Hexagonal Ta2InN from first principles

Ta2InN was modelled from Ta2GaN (P63/mmc) by replacing Ga by In.

Structure relaxed by r2SCAN in our DFT code. Relaxed separately: PBEsol (our DFT code).

Computing times, on virtual CPUs of a shared AMD EPYC server
Method | k-points | One run
r2SCAN (our DFT code) | 13×13×3 | 32 s on 1 CPU
PBEsol (our DFT code) | 13×13×3 | 20 s on 1 CPU
r2SCAN+SOC (our DFT code) | 13×13×3 | 66 s on 1 CPU
mBEEF (VASP) | 13×13×3 | not given
HSE06 (our DFT code) | 11×11×3 | 24 s on 6 CPUs
HISS (our DFT code) | 11×11×3 | 30 s on 6 CPUs
One run is the wall time to compute the 8-atom cell from scratch, at fixed geometry with those k-points, plus any analysis of its bands, orbitals and charges, which differs between methods.

The resistivity is only the part that phonons cause in a perfect, ordered crystal, by the Boltzmann equation with harmonic phonons and no thermal expansion. In tests, half of 74 compounds measured 1.1 to 2 times r2SCAN's value, or 1.2 to 2.1 times PBEsol's, in part from their defects. A quarter measured more, carbides often several times as much, and a few about a third less than was computed. Spin-orbit coupling is left out, and can matter with Ta: in tests with Ta, W, Re, Ir and Pt, leaving it out put the resistivity 4 to 36% low. The mean over directions is the inverse of the mean conductivity, and is near a polycrystal's value. A review of the runs doubts the volume per atom and formation energy from HSE06 (our DFT code), as the cell may not be fully relaxed. A review of the runs doubts the volume per atom and formation energy from r2SCAN (our DFT code), as the cell's symmetry or starting geometry may have kept it from a lower structure.

The crystal is hexagonal (P63/mmc). Its primitive cell in JSON:
{"lattice_angstrom": [[3.1433, 0.0, 0.0], [-1.5717, 2.7222, 0.0], [0.0, 0.0, 14.2851]], "species": ["N", "N", "In", "In", "Ta", "Ta", "Ta", "Ta"], "fractional": [[0.0, 0.0, 0.0], [0.0, 0.0, 0.5], [0.3333, 0.6667, 0.25], [0.6667, 0.3333, 0.75], [0.3333, 0.6667, 0.5824], [0.6667, 0.3333, 0.4176], [0.6667, 0.3333, 0.0824], [0.3333, 0.6667, 0.9176]]}

Property | Method and value
Formation energy (eV/atom) | r2SCAN gives −0.498, PBEsol gives −0.547
Volume per atom (Å³) | r2SCAN gives 15.28, PBEsol gives 15.07
Resistivity from phonons at 300 K (mean over directions), in μΩ cm | PBEsol gives 30.3
Bulk modulus (GPa) | PBEsol gives 182

It has no band gap in r2SCAN, and the states at the Fermi level are mainly Ta d. It has none in HSE06 or HISS either. The hybrid HISS in our DFT code disagrees on the bulk modulus, giving 228 GPa.

At 0 K, r2SCAN finds an imaginary vibration in a supercell of 400 atoms, which may only come from too few k-points, though PBEsol finds no imaginary vibration in a supercell of 400 atoms.